Computed properties of CoCuGeSi (Pm)

The starting structure is that of NiSi (Pnma), with Ni replaced by equal parts of Co and Cu and half of the Si replaced by Ge in one ordered arrangement.

Method
GPAW relaxed the cell in PBEsol, with GPAW's PBE PAW data sets, plane waves to 650 eV, Gaussian smearing of 0.1 eV. A copy was also relaxed with the machine-learned potential MACE-MPA-0.

Computing times, on virtual CPUs of a shared server
Method | k-points | One run
PBEsol (GPAW) | 7×11×7 | 1.8 min on 6 CPUs
r2SCAN (VASP) | 7×11×7 | not given
MACE-MPA-0 | n/a | under 1 s on 1 CPU
One run is the wall time to compute the 8-atom cell from scratch, at fixed geometry with those k-points, plus any analysis of its bands, orbitals and charges, which differs between methods.

The density of states is a broadened average over interpolated bands, and can be 20% or more from the value at the Fermi level itself. The properties listed below are for a state with no moment on Co. The k-mesh alone can make changes of about 3% in the density of states, so its trend here is hardly resolved.

Properties
Method | Formation energy (eV/atom) | Volume per atom (Å³) | Bulk modulus (GPa) | Density of states at E_F (states/eV per atom)
PBEsol | −0.223 | 12.93 | n/a | 0.35
MACE-MPA-0 | −0.157 | 13.26 | 124 | n/a

It has no band gap in PBEsol.

Stability
At 0 K, MACE-MPA-0 finds no imaginary vibration in a supercell of 32 atoms.

Structure
The crystal is monoclinic, Pm (No. 6), with a = 5.269 Å, b = 3.387 Å, c = 5.797 Å, β = 90.1°. Its sites are Si 1b (0.318, 1/2, 0.100), 1a (0.674, 0, 0.941); Co 1a (0.506, 0, 0.303), 1a (0.014, 0, 0.177); Cu 1b (0.503, 1/2, 0.696), 1b (0.991, 1/2, 0.823); Ge 1b (0.814, 1/2, 0.392), 1a (0.179, 0, 0.568).